Relaxed structures: TiNbCo6

One point defect at a time was put into TiNbCo6: Co vacancy; Nb vacancy; H interstitial. The perfect cell has 32 atoms. Its lattice was held, and the atoms relaxed.

A neutral Co vacancy in TiNbCo6 (Fm-3m), 32-atom cell, spin-polarized, relaxed in r2SCAN:
{"group": "Cmmm", "cell": {"a": 10.105, "b": 10.105, "c": 7.145}, "sites": [["Co", "2b", 0, 0.5, 0], ["Co", "2c", 0, 0.5, 0.5], ["Co", "2d", 0, 0, 0.5], ["Co", "4e", 0.25, 0.25, 0], ["Co", "4f", 0.25, 0.25, 0.5], ["Co", "16r", 0.1246, 0.1231, 0.2557], ["Co", "16r", 0.1253, 0.3741, 0.2435], ["Nb", "4g", 0.239, 0, 0], ["Nb", "4j", 0, 0.256, 0.5], ["Ti", "4h", 0.2408, 0.5, 0.5], ["Ti", "4i", 0, 0.2393, 0]]}

A neutral Co vacancy in TiNbCo6 (Fm-3m), 32-atom cell, spin-polarized, relaxed in PBEsol:
{"group": "Cmmm", "cell": {"a": 10.066, "b": 10.066, "c": 7.117}, "sites": [["Co", "2b", 0, 0.5, 0], ["Co", "2c", 0, 0.5, 0.5], ["Co", "2d", 0, 0, 0.5], ["Co", "4e", 0.25, 0.25, 0], ["Co", "4f", 0.25, 0.25, 0.5], ["Co", "16r", 0.1245, 0.3752, 0.2459], ["Co", "16r", 0.1252, 0.1241, 0.2545], ["Nb", "4g", 0.2408, 0, 0], ["Nb", "4j", 0, 0.2525, 0.5], ["Ti", "4h", 0.2467, 0.5, 0.5], ["Ti", "4i", 0, 0.2416, 0]]}

A neutral Nb vacancy in TiNbCo6 (Fm-3m), 32-atom cell, spin-polarized, relaxed in r2SCAN:
{"group": "Pm-3m", "cell": {"a": 7.145}, "sites": [["Co", "12i", 0, 0.2393, 0.2393], ["Co", "12j", 0.2481, 0.2481, 0.5], ["Nb", "3c", 0, 0.5, 0.5], ["Ti", "1b", 0.5, 0.5, 0.5], ["Ti", "3d", 0, 0, 0.5]]}

A neutral Nb vacancy in TiNbCo6 (Fm-3m), 32-atom cell, spin-polarized, relaxed in PBEsol:
{"group": "Pm-3m", "cell": {"a": 7.117}, "sites": [["Co", "12i", 0, 0.2386, 0.2386], ["Co", "12j", 0.2495, 0.2495, 0.5], ["Nb", "3c", 0, 0.5, 0.5], ["Ti", "1b", 0.5, 0.5, 0.5], ["Ti", "3d", 0, 0, 0.5]]}

A neutral H interstitial in TiNbCo6 (Fm-3m), 32-atom cell, relaxed in r2SCAN:
{"group": "P-43m", "cell": {"a": 7.145}, "sites": [["Co", "6f", 0, 0, 0.25], ["Co", "6g", 0.247, 0.5, 0.5], ["Co", "12h", 0, 0.2499, 0.5], ["H", "1b", 0.5, 0.5, 0.5], ["Nb", "4e", 0.2487, 0.2487, 0.2487], ["Ti", "4e", 0.2487, 0.2487, 0.7513]]}

A neutral H interstitial in TiNbCo6 (Fm-3m), 32-atom cell, relaxed in PBEsol:
{"group": "P-43m", "cell": {"a": 7.117}, "sites": [["Co", "6f", 0, 0, 0.2501], ["Co", "6g", 0.2464, 0.5, 0.5], ["Co", "12h", 0, 0.2498, 0.5], ["H", "1b", 0.5, 0.5, 0.5], ["Nb", "4e", 0.2488, 0.2488, 0.2488], ["Ti", "4e", 0.2488, 0.2488, 0.7512]]}
